Relaxed structures: SiGe

One point defect at a time was put into strained SiGe: Ge vacancy; Li interstitial. The perfect cell has 32 atoms. Its lattice was held, and the atoms relaxed.

A neutral Ge vacancy in SiGe (Imm2), under +1.2% of biaxial strain in the (110) plane, 32-atom cell, relaxed in PBEsol (GPAW):
{"group": "Fmm2", "cell": {"a": 15.66, "b": 15.851, "c": 11.209}, "sites": [["Ge", "4a", 0, 0, 0.2498], ["Ge", "8b", 0.25, 0.25, 0.2495], ["Ge", "8c", 0, 0.231, 0.7479], ["Ge", "8d", 0.2295, 0, 0.7515], ["Ge", "16e", 0.1233, 0.1234, 0.0052], ["Ge", "16e", 0.1236, 0.1236, 0.494], ["Si", "8c", 0, 0.0956, 0.62], ["Si", "8c", 0, 0.1342, 0.1331], ["Si", "8d", 0.0923, 0, 0.8807], ["Si", "8d", 0.1348, 0, 0.3681], ["Si", "16e", 0.1237, 0.2461, 0.8757], ["Si", "16e", 0.2462, 0.1235, 0.6248]]}

A neutral Li interstitial in SiGe (Imm2), under +1.2% of biaxial strain in the (110) plane, 32-atom cell, relaxed in PBEsol (GPAW):
{"group": "Fmm2", "cell": {"a": 15.66, "b": 15.851, "c": 11.209}, "sites": [["Ge", "4a", 0, 0, 0.5008], ["Ge", "4a", 0, 0, 0.9987], ["Ge", "8b", 0.25, 0.25, 0.4996], ["Ge", "8c", 0, 0.2465, 0.0028], ["Ge", "8d", 0.2464, 0, 0.4958], ["Ge", "16e", 0.125, 0.125, 0.7495], ["Ge", "16e", 0.1256, 0.1257, 0.2495], ["Li", "4a", 0, 0, 0.2513], ["Si", "8c", 0, 0.1245, 0.8748], ["Si", "8c", 0, 0.1295, 0.38], ["Si", "8d", 0.1247, 0, 0.6263], ["Si", "8d", 0.1298, 0, 0.121], ["Si", "16e", 0.1255, 0.2497, 0.6259], ["Si", "16e", 0.2498, 0.1257, 0.8752]]}
